Relaxed structures: Ir3Rh2

In Ir3Rh2, every Rh atom was replaced by Co, Ni, Ru or Pd. Each began in the structure of Ir3Rh2, and the atoms and the lattice relaxed within its symmetry.

Ir3Rh2 (I4/mmm), relaxed in r2SCAN (VASP):
{"group": "I4/mmm", "cell": {"a": 2.709, "c": 19.195}, "sites": [["Ir", "2a", 0, 0, 0], ["Ir", "4e", 0, 0, 0.2006], ["Rh", "4e", 0, 0, 0.4005]]}

Ir3Rh2 (I4/mmm), relaxed in PBEsol (VASP):
{"group": "I4/mmm", "cell": {"a": 2.694, "c": 19.081}, "sites": [["Ir", "2a", 0, 0, 0], ["Ir", "4e", 0, 0, 0.2005], ["Rh", "4e", 0, 0, 0.4005]]}

Ir3Ni2 (I4/mmm), relaxed in PBEsol (VASP):
{"group": "I4/mmm", "cell": {"a": 2.667, "c": 17.831}, "sites": [["Ir", "2a", 0, 0, 0], ["Ir", "4e", 0, 0, 0.1972], ["Ni", "4e", 0, 0, 0.4026]]}

Ir3Ru2 (I4/mmm), relaxed in r2SCAN (VASP):
{"group": "I4/mmm", "cell": {"a": 2.702, "c": 19.164}, "sites": [["Ir", "2a", 0, 0, 0], ["Ir", "4e", 0, 0, 0.1981], ["Ru", "4e", 0, 0, 0.3997]]}

Ir3Ru2 (I4/mmm), relaxed in PBEsol (VASP):
{"group": "I4/mmm", "cell": {"a": 2.688, "c": 19.054}, "sites": [["Ir", "2a", 0, 0, 0], ["Ir", "4e", 0, 0, 0.1981], ["Ru", "4e", 0, 0, 0.3998]]}

Ir3Pd2 (I4/mmm), relaxed in PBEsol (VASP):
{"group": "I4/mmm", "cell": {"a": 2.718, "c": 19.278}, "sites": [["Ir", "2a", 0, 0, 0], ["Ir", "4e", 0, 0, 0.2028], ["Pd", "4e", 0, 0, 0.3998]]}

Ir3Ni2 (I4/mmm), held on the lattice of Ir3Rh2, relaxed in r2SCAN (VASP):
{"group": "I4/mmm", "cell": {"a": 2.709, "c": 19.194}, "sites": [["Ir", "2a", 0, 0, 0], ["Ir", "4e", 0, 0, 0.1995], ["Ni", "4e", 0, 0, 0.4024]]}

Ir3Ni2 (I4/mmm), held on the lattice of Ir3Rh2, relaxed in PBEsol (VASP):
{"group": "I4/mmm", "cell": {"a": 2.694, "c": 19.081}, "sites": [["Ir", "2a", 0, 0, 0], ["Ir", "4e", 0, 0, 0.1996], ["Ni", "4e", 0, 0, 0.4022]]}
